Relaxed structures: TlCu3S2

Films of TlCu3S2 were cut with (100) or (110) faces. Each has the bulk's composition, and bare surfaces. The in-plane lattice was held at the bulk's, and all atoms relaxed.

TlCu3S2 (C2/m), relaxed in r2SCAN (VASP):
{"group": "C2/m", "cell": {"a": 14.425, "b": 3.809, "c": 8.404, "beta": 111.04}, "sites": [["Cu", "4i", 0.0579, 0, 0.4042], ["Cu", "4i", 0.0887, 0.5, 0.6386], ["Cu", "4i", 0.1868, 0.5, 0.4241], ["S", "4i", 0.0244, 0.5, 0.2316], ["S", "4i", 0.1867, 0, 0.6676], ["Tl", "4i", 0.1394, 0, 0.0498]]}

TlCu3S2 (C2/m), relaxed in PBEsol (VASP):
{"group": "C2/m", "cell": {"a": 14.275, "b": 3.764, "c": 8.242, "beta": 111.18}, "sites": [["Cu", "4i", 0.057, 0, 0.4017], ["Cu", "4i", 0.088, 0.5, 0.6389], ["Cu", "4i", 0.1867, 0.5, 0.4269], ["S", "4i", 0.0238, 0.5, 0.2259], ["S", "4i", 0.1875, 0, 0.6706], ["Tl", "4i", 0.1408, 0, 0.0506]]}

The (100) surface of TlCu3S2 (C2/m), 13.3 Å film, relaxed in r2SCAN (VASP):
24
Lattice="3.8088 0 0 0 8.4038 0 0 0 24.6502" pbc="T T F"
S 1.904 1.177 6.426
Cu 0 2.536 6.681
Tl 1.904 6.258 7.15
Cu 0 0.513 7.87
Cu 1.904 2.559 8.304
S 0 3.951 8.526
S 0 7.362 9.412
Cu 1.904 0.348 9.74
Cu 0 2.257 10.098
Tl 1.904 5.189 10.774
S 1.904 1.921 11.422
Cu 0 0 11.492
Cu 1.904 0.505 13.159
S 0 6.989 13.228
Tl 0 3.72 13.876
Cu 1.904 6.652 14.553
Cu 0 0.158 14.91
S 1.904 1.548 15.238
S 1.904 4.958 16.124
Cu 0 6.35 16.346
Cu 1.904 8.396 16.78
Tl 0 2.651 17.5
Cu 1.904 6.373 17.969
S 0 7.732 18.224

The (100) surface of TlCu3S2 (C2/m), 13.3 Å film, relaxed in PBEsol (VASP):
24
Lattice="3.7642 0 0 0 8.241 0 0 0 24.6502" pbc="T T F"
S 1.882 1.14 6.457
Cu 0 2.499 6.705
Tl 1.882 6.154 7.205
Cu 0 0.484 7.9
Cu 1.882 2.519 8.329
S 0 3.905 8.535
S 0 7.195 9.459
Cu 1.882 0.335 9.763
Cu 0 2.228 10.103
Tl 1.882 5.083 10.8
S 1.882 1.91 11.447
Cu 0 0.041 11.5
Cu 1.882 0.455 13.15
S 0 6.827 13.203
Tl 0 3.653 13.851
Cu 1.882 6.509 14.548
Cu 0 0.161 14.887
S 1.882 1.541 15.191
S 1.882 4.831 16.116
Cu 0 6.218 16.321
Cu 1.882 0.011 16.75
Tl 0 2.582 17.445
Cu 1.882 6.238 17.945
S 0 7.596 18.194

The (110) surface of TlCu3S2 (C2/m), 10.9 Å film, relaxed in r2SCAN (VASP):
36
Lattice="8.4038 0.0253 0 -2.6116 6.9883 0 0 0 23.4535" pbc="T T F"
Tl 7.894 1.095 6.53
S 4.87 2.138 6.953
Cu 3.229 0.746 7.154
S -0.716 6.069 7.334
Cu 3.256 3.511 7.64
S 3.573 5.8 7.821
Cu 1.325 5.224 7.955
S 1.158 2.937 8.62
Cu 5.058 0.562 8.808
Tl 6.025 3.901 9.071
Cu 2.914 1.899 9.512
Cu -0.338 6.379 9.478
Cu 3.172 5.162 9.866
Tl 8.002 0.649 10.327
Cu 0.866 4.038 10.543
S 4.642 1.456 10.904
S -0.552 5.498 11.492
Cu 3.179 3.229 11.652
Cu 2.604 0.676 11.801
S 3.723 5.395 11.961
S 1.141 2.45 12.549
Cu 2.305 6.855 12.91
Tl 6.185 3.282 13.126
Cu -0.001 5.732 13.587
Cu 2.869 2.006 13.942
Cu 3.509 4.514 13.976
Tl 8.162 0.029 14.382
Cu 0.725 3.343 14.646
S 4.625 0.968 14.833
Cu 1.846 5.67 15.499
S -0.402 5.094 15.633
Cu 2.527 0.395 15.814
S 3.888 4.824 16.119
Cu 2.554 3.16 16.3
S 0.913 1.767 16.5
Tl 6.293 2.836 16.924

The (110) surface of TlCu3S2 (C2/m), 10.9 Å film, relaxed in PBEsol (VASP):
36
Lattice="8.241 0.0004 0 -2.5814 6.9165 0 0 0 23.4535" pbc="T T F"
Tl 7.764 1.101 6.614
S 4.806 2.079 7.021
Cu 3.133 0.732 7.235
S -0.761 5.972 7.389
Cu 3.203 3.459 7.688
S 3.514 5.731 7.8
Cu 1.284 5.165 7.976
S 1.115 2.917 8.641
Cu 4.996 0.536 8.845
Tl 5.893 3.818 9.183
Cu 2.839 1.852 9.547
Cu -0.373 6.287 9.524
Cu 3.13 5.071 9.837
Tl 7.836 0.625 10.296
Cu 0.884 3.975 10.596
S 4.545 1.37 10.943
S -0.572 5.395 11.526
Cu 3.22 3.187 11.635
Cu 2.439 0.658 11.819
S 3.65 5.365 11.928
S 1.114 2.475 12.51
Cu 2.194 6.786 12.858
Tl 6.064 3.22 13.158
Cu -0.052 5.69 13.616
Cu 2.821 1.992 13.907
Cu 3.451 4.474 13.929
Tl 8.007 0.027 14.27
Cu 0.663 3.308 14.608
S 4.544 0.927 14.813
Cu 1.794 5.596 15.477
S -0.436 5.03 15.654
Cu 2.456 0.386 15.766
S 3.839 4.789 16.065
Cu 2.527 3.112 16.218
S 0.853 1.765 16.433
Tl 6.136 2.744 16.84
